Relaxed structures: Sn2PtS3Se3

In Sn2PtS3Se3, one Sn atom in 8 (site 2 of 2) was replaced by Ge or Sb. All runs used one cell of 36 atoms, in which the atoms and the lattice relaxed.

Sn2PtS3Se3 (P3m1), relaxed in r2SCAN+D3(BJ) (our DFT code):
{"group": "P3m1", "cell": {"a": 3.703, "c": 17.463}, "sites": [["Pt", "1a", 0, 0, 0.0094], ["S", "1b", "1/3", "2/3", 0.0763], ["S", "1c", "2/3", "1/3", 0.2346], ["S", "1c", "2/3", "1/3", 0.586], ["Se", "1b", "1/3", "2/3", 0.4097], ["Se", "1b", "1/3", "2/3", 0.7614], ["Se", "1c", "2/3", "1/3", 0.9357], ["Sn", "1a", 0, 0, 0.3177], ["Sn", "1a", 0, 0, 0.6692]]}

Sn2PtS3Se3 (P3m1), relaxed in rVV10 (our DFT code):
{"group": "P3m1", "cell": {"a": 3.796, "c": 17.036}, "sites": [["Pt", "1a", 0, 0, 0.0094], ["S", "1b", "1/3", "2/3", 0.0789], ["S", "1c", "2/3", "1/3", 0.2296], ["S", "1c", "2/3", "1/3", 0.5832], ["Se", "1b", "1/3", "2/3", 0.4128], ["Se", "1b", "1/3", "2/3", 0.767], ["Se", "1c", "2/3", "1/3", 0.9327], ["Sn", "1a", 0, 0, 0.3163], ["Sn", "1a", 0, 0, 0.6702]]}

Sn2PtS3Se3 (P3m1), relaxed in optPBE-vdW (VASP):
{"group": "P3m1", "cell": {"a": 3.77, "c": 17.818}, "sites": [["Pt", "1a", 0, 0, 0.0088], ["S", "1b", "1/3", "2/3", 0.0751], ["S", "1c", "2/3", "1/3", 0.2348], ["S", "1c", "2/3", "1/3", 0.5864], ["Se", "1b", "1/3", "2/3", 0.4099], ["Se", "1b", "1/3", "2/3", 0.7618], ["Se", "1c", "2/3", "1/3", 0.9357], ["Sn", "1a", 0, 0, 0.3178], ["Sn", "1a", 0, 0, 0.6696]]}

Sn2PtS3Se3 (P3m1), relaxed in HSE06+D3(BJ) (VASP):
{"group": "P3m1", "cell": {"a": 3.665, "c": 16.598}, "sites": [["Pt", "1a", 0, 0, 0.9909], ["S", "1b", "1/3", "2/3", 0.416], ["S", "1b", "1/3", "2/3", 0.7702], ["S", "1c", "2/3", "1/3", 0.9216], ["Se", "1b", "1/3", "2/3", 0.0678], ["Se", "1c", "2/3", "1/3", 0.2329], ["Se", "1c", "2/3", "1/3", 0.5875], ["Sn", "1a", 0, 0, 0.3293], ["Sn", "1a", 0, 0, 0.6838]]}

Ge substituting for Sn (site 2 of 2) in Sn2PtS3Se3 (P3m1), 1 in 8, relaxed in r2SCAN+D3(BJ) (our DFT code):
{"group": "P3m1", "cell": {"a": 7.371, "c": 17.451}, "sites": [["Ge", "1a", 0, 0, 0.6709], ["Pt", "1a", 0, 0, 0.0082], ["Pt", "3d", 0.5, 0.0001, 0.0082], ["S", "1b", "1/3", "2/3", 0.2354], ["S", "1b", "1/3", "2/3", 0.5856], ["S", "1c", "2/3", "1/3", 0.0756], ["S", "3d", 0.1667, 0.3333, 0.0757], ["S", "3d", 0.3175, 0.1587, 0.5887], ["S", "3d", 0.3338, 0.1669, 0.2355], ["Se", "1b", "1/3", "2/3", 0.9334], ["Se", "1c", "2/3", "1/3", 0.4118], ["Se", "1c", "2/3", "1/3", 0.7607], ["Se", "3d", 0.1606, 0.3213, 0.7591], ["Se", "3d", 0.1666, 0.3332, 0.4112], ["Se", "3d", 0.3335, 0.1667, 0.9339], ["Sn", "1a", 0, 0, 0.3187], ["Sn", "3d", 0.0002, 0.5001, 0.319], ["Sn", "3d", 0.0002, 0.5001, 0.6688]]}

Ge substituting for Sn (site 2 of 2) in Sn2PtS3Se3 (P3m1), 1 in 8, relaxed in rVV10 (our DFT code):
{"group": "P3m1", "cell": {"a": 7.564, "c": 16.955}, "sites": [["Ge", "1a", 0, 0, 0.6734], ["Pt", "1a", 0, 0, 0.0088], ["Pt", "3d", 0.5, 0, 0.0088], ["S", "1b", "1/3", "2/3", 0.2292], ["S", "1b", "1/3", "2/3", 0.5827], ["S", "1c", "2/3", "1/3", 0.0785], ["S", "3d", 0.1667, 0.3335, 0.0787], ["S", "3d", 0.3225, 0.1613, 0.5857], ["S", "3d", 0.3339, 0.167, 0.2292], ["Se", "1b", "1/3", "2/3", 0.9307], ["Se", "1c", "2/3", "1/3", 0.4144], ["Se", "1c", "2/3", "1/3", 0.7672], ["Se", "3d", 0.1631, 0.3262, 0.7657], ["Se", "3d", 0.1664, 0.3327, 0.4137], ["Se", "3d", 0.3333, 0.1667, 0.9312], ["Sn", "1a", 0, 0, 0.3163], ["Sn", "3d", 0.0001, 0.5, 0.317], ["Sn", "3d", 0.5003, 0.0005, 0.6696]]}

Ge substituting for Sn (site 2 of 2) in Sn2PtS3Se3 (P3m1), 1 in 8, relaxed in optPBE-vdW (VASP):
{"group": "P3m1", "cell": {"a": 7.506, "c": 17.78}, "sites": [["Ge", "1a", 0, 0, 0.6712], ["Pt", "1a", 0, 0, 0.0077], ["Pt", "3d", 0.5, 0.0001, 0.0076], ["S", "1b", "1/3", "2/3", 0.2355], ["S", "1b", "1/3", "2/3", 0.586], ["S", "1c", "2/3", "1/3", 0.0744], ["S", "3d", 0.1667, 0.3334, 0.0744], ["S", "3d", 0.3184, 0.1592, 0.589], ["S", "3d", 0.3337, 0.1669, 0.2355], ["Se", "1b", "1/3", "2/3", 0.9335], ["Se", "1c", "2/3", "1/3", 0.4119], ["Se", "1c", "2/3", "1/3", 0.7614], ["Se", "3d", 0.1608, 0.3217, 0.7598], ["Se", "3d", 0.1666, 0.3332, 0.4114], ["Se", "3d", 0.3334, 0.1667, 0.9339], ["Sn", "1a", 0, 0, 0.3188], ["Sn", "3d", 0.0001, 0.5001, 0.3191], ["Sn", "3d", 0.0001, 0.5001, 0.6691]]}

Ge substituting for Sn (site 2 of 2) in Sn2PtS3Se3 (P3m1), 1 in 8, relaxed in HSE06+D3(BJ) (VASP):
{"group": "P3m1", "cell": {"a": 7.295, "c": 16.602}, "sites": [["Ge", "1a", 0, 0, 0.6722], ["Pt", "1a", 0, 0, 0.0081], ["Pt", "3d", 0.5, 0, 0.0081], ["S", "1b", "1/3", "2/3", 0.2305], ["S", "1b", "1/3", "2/3", 0.5832], ["S", "1c", "2/3", "1/3", 0.0779], ["S", "3d", 0.1666, 0.3332, 0.0781], ["S", "3d", 0.3161, 0.1581, 0.5868], ["S", "3d", 0.3342, 0.1671, 0.2306], ["Se", "1b", "1/3", "2/3", 0.9301], ["Se", "1c", "2/3", "1/3", 0.415], ["Se", "1c", "2/3", "1/3", 0.7659], ["Se", "3d", 0.1605, 0.3211, 0.7642], ["Se", "3d", 0.1665, 0.3329, 0.4139], ["Se", "3d", 0.3336, 0.1668, 0.9308], ["Sn", "1a", 0, 0, 0.317], ["Sn", "3d", 0.0002, 0.5001, 0.3176], ["Sn", "3d", 0.0004, 0.5002, 0.6699]]}

Sb substituting for Sn (site 2 of 2) in Sn2PtS3Se3 (P3m1), 1 in 8, spin-polarized, relaxed in r2SCAN+D3(BJ) (our DFT code):
{"group": "P3m1", "cell": {"a": 7.416, "c": 17.47}, "sites": [["Pt", "1a", 0, 0, 0.0095], ["Pt", "3d", 0.5, 0.0001, 0.0096], ["S", "1b", "1/3", "2/3", 0.2342], ["S", "1b", "1/3", "2/3", 0.5868], ["S", "1c", "2/3", "1/3", 0.0763], ["S", "3d", "1/6", 0.3333, 0.0763], ["S", "3d", 0.3331, 0.1665, 0.2342], ["S", "3d", 0.3416, 0.1708, 0.585], ["Sb", "1a", 0, 0, 0.6708], ["Se", "1b", "1/3", "2/3", 0.936], ["Se", "1c", "2/3", "1/3", 0.4089], ["Se", "1c", "2/3", "1/3", 0.7616], ["Se", "3d", 0.1667, 0.3334, 0.4091], ["Se", "3d", 0.1698, 0.3396, 0.7631], ["Se", "3d", 0.3333, 0.1667, 0.9359], ["Sn", "1a", 0, 0, 0.3173], ["Sn", "3d", 0.5, 0, 0.3171], ["Sn", "3d", 0.5006, 0.0011, 0.6691]]}

Sb substituting for Sn (site 2 of 2) in Sn2PtS3Se3 (P3m1), 1 in 8, spin-polarized, relaxed in rVV10 (our DFT code):
{"group": "P3m1", "cell": {"a": 7.614, "c": 16.91}, "sites": [["Pt", "1a", 0, 0, 0.01], ["Pt", "3d", 0.5001, 0.0002, 0.0101], ["S", "1b", "1/3", "2/3", 0.2278], ["S", "1b", "1/3", "2/3", 0.5843], ["S", "1c", "2/3", "1/3", 0.0794], ["S", "3d", 0.1667, 0.3334, 0.0793], ["S", "3d", 0.3329, 0.1664, 0.2275], ["S", "3d", 0.3464, 0.1732, 0.5818], ["Sb", "1a", 0, 0, 0.6718], ["Se", "1b", "1/3", "2/3", 0.9328], ["Se", "1c", "2/3", "1/3", 0.4114], ["Se", "1c", "2/3", "1/3", 0.769], ["Se", "3d", 0.1665, 0.3331, 0.4121], ["Se", "3d", 0.1701, 0.3402, 0.7702], ["Se", "3d", 0.3333, 0.1667, 0.9329], ["Sn", "1a", 0, 0, 0.3152], ["Sn", "3d", 0.5001, 0.0002, 0.3151], ["Sn", "3d", 0.5009, 0.0019, 0.6706]]}

Sb substituting for Sn (site 2 of 2) in Sn2PtS3Se3 (P3m1), 1 in 8, spin-polarized, relaxed in optPBE-vdW (VASP):
{"group": "P3m1", "cell": {"a": 7.551, "c": 17.784}, "sites": [["Pt", "1a", 0, 0, 0.0094], ["Pt", "3d", 0.5001, 0.0001, 0.0095], ["S", "1b", "1/3", "2/3", 0.234], ["S", "1b", "1/3", "2/3", 0.5869], ["S", "1c", "2/3", "1/3", 0.0755], ["S", "3d", 0.1667, 0.3334, 0.0755], ["S", "3d", 0.3331, 0.1665, 0.2339], ["S", "3d", 0.3427, 0.1714, 0.585], ["Sb", "1a", 0, 0, 0.671], ["Se", "1b", "1/3", "2/3", 0.9363], ["Se", "1c", "2/3", "1/3", 0.409], ["Se", "1c", "2/3", "1/3", 0.7622], ["Se", "3d", 0.1667, 0.3333, 0.4093], ["Se", "3d", 0.1699, 0.3398, 0.7637], ["Se", "3d", 0.3333, 0.1667, 0.9363], ["Sn", "1a", 0, 0, 0.3172], ["Sn", "3d", 0.5, 0.0001, 0.3171], ["Sn", "3d", 0.5007, 0.0014, 0.6693]]}

Sb substituting for Sn (site 2 of 2) in Sn2PtS3Se3 (P3m1), 1 in 8, spin-polarized, relaxed in HSE06+D3(BJ) (VASP):
{"group": "P3m1", "cell": {"a": 7.335, "c": 16.646}, "sites": [["Pt", "1a", 0, 0, 0.0095], ["Pt", "3d", 0.5001, 0.0001, 0.0097], ["S", "1b", "1/3", "2/3", 0.2294], ["S", "1b", "1/3", "2/3", 0.5844], ["S", "1c", "2/3", "1/3", 0.0788], ["S", "3d", 0.1666, 0.3332, 0.0787], ["S", "3d", 0.333, 0.1665, 0.2294], ["S", "3d", 0.3397, 0.1699, 0.583], ["Sb", "1a", 0, 0, 0.6732], ["Se", "1b", "1/3", "2/3", 0.9333], ["Se", "1c", "2/3", "1/3", 0.4113], ["Se", "1c", "2/3", "1/3", 0.7665], ["Se", "3d", 0.1667, 0.3335, 0.4117], ["Se", "3d", 0.1705, 0.341, 0.7684], ["Se", "3d", 0.3334, 0.1667, 0.9329], ["Sn", "1a", 0, 0, 0.3158], ["Sn", "3d", 0.5, 0.0001, 0.3155], ["Sn", "3d", 0.5006, 0.0012, 0.6699]]}
